Computed properties of Zn3Al (Pm-3m)

Zn3Al was derived from Pd3Al (I4/mcm) by replacing Pd by Zn.

How was it computed?
Our DFT code relaxed the cell in r2SCAN, with our DFT code's soft PAW datasets, plane waves to 500 eV, Gaussian smearing of 0.1 eV. A copy was also relaxed with the hybrid HSE06 (our DFT code), LDA+SOC (our DFT code) and the machine-learned potential PET-OMat-S.

Computing times, on virtual CPUs of a shared AMD EPYC server
Method | k-points | One run
r2SCAN (our DFT code) | 10×10×10 | 34 s on 1 CPU
r2SCAN (VASP) | 10×10×10 | not given
LDA+SOC (our DFT code) | 10×10×10 | 29 s on 1 CPU
r2SCAN+SOC (our DFT code) | 10×10×10 | 51 s on 1 CPU
HSE06 (our DFT code) | 8×8×8 | 27 s on 8 CPUs
HSEsol+SOC (our DFT code) | 8×8×8 | 86 s on 16 CPUs
PET-OMat-S | n/a | under 1 s on 1 CPU
One run is the wall time to compute the 8-atom cell from scratch, at fixed geometry with those k-points, plus any analysis of its bands, orbitals and charges, which differs between methods.

HSE06 tends to make a metal's bands too wide and its moments too large, so a GGA is often nearer to measurement. The density of states is a broadened average over interpolated bands, and can be 20% or more from the value at the Fermi level itself.

Where are the atoms?
data_Zn3Al
_symmetry_space_group_name_H-M 'Pm-3m'
_symmetry_Int_Tables_number 221
_cell_length_a 3.902
_cell_length_b 3.902
_cell_length_c 3.902
_cell_angle_alpha 90
_cell_angle_beta 90
_cell_angle_gamma 90
loop_
_atom_site_label
_atom_site_fract_x
_atom_site_fract_y
_atom_site_fract_z
Al1 0.5 0.5 0.5
Zn1 0 0 0.5

What is known of its stability?
At 0 K, PBEsol in the program VASP finds no imaginary vibration at the zone centre, though PET-OMat-S finds almost no stiffness against one strain. In r2SCAN it is unstable against its elements.

What does the calculation predict?
Property | r2SCAN | HSE06 | LDA+SOC | PET-OMat-S
Formation energy (eV/atom) | 0.044 | 0.043 | 0.030 | 0.021
Volume per atom (Å³) | 14.86 | 15.66 | 14.17 | 15.45
Bulk modulus (GPa) | n/a | 73 | n/a | n/a
Density of states within 0.4 eV of E_F (states/eV per atom) | 0.27 | 0.26 | 0.28 | n/a

It has no band gap in r2SCAN. It has none in HSE06 or HSEsol+SOC either.